Relaxed structures: Sn2Ge6S3Se5

Sheets with different numbers of (001) layers were taken from layered Sn2Ge6S3Se5, stacked as in the bulk. Indices refer to the conventional cell of the ordered crystal (Pm). Each sheet stands free in vacuum, and its atoms and in-plane lattice relaxed.

Sn2Ge6S3Se5 (Pm), relaxed in LDA (CP2K):
{"group": "Pm", "cell": {"a": 8.445, "b": 3.84, "c": 10.783, "beta": 90.03}, "sites": [["Ge", "1a", 0.3131, 0, 0.6308], ["Ge", "1a", 0.4334, 0, 0.1293], ["Ge", "1a", 0.9444, 0, 0.1161], ["Ge", "1b", 0.0582, 0.5, 0.8796], ["Ge", "1b", 0.2048, 0.5, 0.3681], ["Ge", "1b", 0.5504, 0.5, 0.8737], ["S", "1a", 0.476, 0, 0.3523], ["S", "1b", 0.2496, 0.5, 0.1488], ["S", "1b", 0.4968, 0.5, 0.6524], ["Se", "1a", 0.0036, 0, 0.3479], ["Se", "1a", 0.26, 0, 0.866], ["Se", "1a", 0.7508, 0, 0.8596], ["Se", "1b", 0.0279, 0.5, 0.6452], ["Se", "1b", 0.7436, 0.5, 0.1347], ["Sn", "1a", 0.8052, 0, 0.613], ["Sn", "1b", 0.6822, 0.5, 0.3824]]}

A sheet of Sn2Ge6S3Se5 (Pm), 1 layer, relaxed in rev-vdW-DF2 (VASP):
16
Lattice="3.93 0 0 0 8.6321 0 0 0 21.4246" pbc="T T F"
Ge 0 8.194 6.567
Ge 0 3.776 6.747
Se 1.965 6.448 6.657
S 1.965 2.182 6.891
Se 0 0.021 9.084
S 0 4.162 9.131
Ge 1.965 1.767 9.269
Sn 1.965 5.953 9.383
Sn 0 6.901 12.075
Se 1.965 0.217 12.285
Ge 0 2.698 12.28
S 1.965 4.297 12.443
Ge 1.965 0.468 14.818
Se 0 2.223 14.815
Ge 1.965 4.738 14.831
Se 0 6.486 14.796

A sheet of Sn2Ge6S3Se5 (Pm), 1 layer, relaxed in LDA (CP2K):
16
Lattice="3.8668 0 0 0 8.3343 0 0 0 21.4246" pbc="T T F"
Se 1.933 6.221 6.75
Ge 0 7.952 6.695
Ge 0 3.685 6.874
S 1.933 2.106 6.976
Se 0 0.037 9.164
S 0 4.003 9.226
Ge 1.933 1.746 9.325
Sn 1.933 5.772 9.438
Sn 0 6.637 12.04
Se 1.933 0.217 12.21
Ge 0 2.566 12.21
S 1.933 4.135 12.34
Ge 1.933 0.419 14.694
Se 0 2.151 14.722
Ge 1.933 4.534 14.691
Se 0 6.261 14.718

A sheet of Sn2Ge6S3Se5 (Pm), 2 layers, relaxed in rev-vdW-DF2 (VASP):
32
Lattice="3.9226 0 0 0 8.6355 0 0 0 32.6023" pbc="T T F"
Ge 0 8.225 6.592
Se 1.961 6.478 6.67
Ge 0 3.801 6.777
S 1.961 2.206 6.929
Se 0 0.044 9.117
S 0 4.187 9.16
Ge 1.961 1.794 9.309
Sn 1.961 5.983 9.401
Sn 0 6.951 12.057
Ge 0 2.735 12.28
Se 1.961 0.236 12.397
S 1.961 4.317 12.51
Se 0 2.25 14.829
Se 0 6.509 14.765
Ge 1.961 4.782 14.928
Ge 1.961 0.514 14.961
Ge 0 8.145 17.661
Ge 0 3.745 17.82
Se 1.961 6.419 17.862
S 1.961 2.162 18.008
Se 0 0.009 20.195
S 0 4.133 20.244
Ge 1.961 1.747 20.402
Sn 1.961 5.903 20.582
Sn 0 6.904 23.231
Se 1.961 0.22 23.424
Ge 0 2.699 23.422
S 1.961 4.3 23.593
Ge 1.961 0.467 25.959
Se 0 2.224 25.959
Ge 1.961 4.74 25.986
Se 0 6.489 25.957

A sheet of Sn2Ge6S3Se5 (Pm), 2 layers, relaxed in LDA (CP2K):
32
Lattice="3.85 0 0 0 8.4004 0 0 0 32.6023" pbc="T T F"
Ge 0 8.031 6.923
Se 1.925 6.303 6.975
Ge 0 3.725 7.11
S 1.925 2.15 7.235
Se 0 0.065 9.4
S 0 4.059 9.459
Ge 1.925 1.774 9.588
Sn 1.925 5.831 9.667
Sn 0 6.766 12.192
Ge 0 2.643 12.363
Se 1.925 0.237 12.551
S 1.925 4.187 12.612
Se 0 6.316 14.844
Se 0 2.196 14.897
Ge 1.925 4.626 15.006
Ge 1.925 0.501 15.081
Ge 0 7.936 17.576
Ge 0 3.657 17.711
Se 1.925 6.242 17.791
S 1.925 2.107 17.912
Se 0 0.03 20.068
S 0 4 20.119
Ge 1.925 1.724 20.279
Sn 1.925 5.735 20.463
Sn 0 6.707 22.985
Ge 0 2.595 23.136
Se 1.925 0.221 23.154
S 1.925 4.165 23.288
Ge 1.925 0.435 25.64
Ge 1.925 4.579 25.643
Se 0 2.167 25.652
Se 0 6.303 25.666
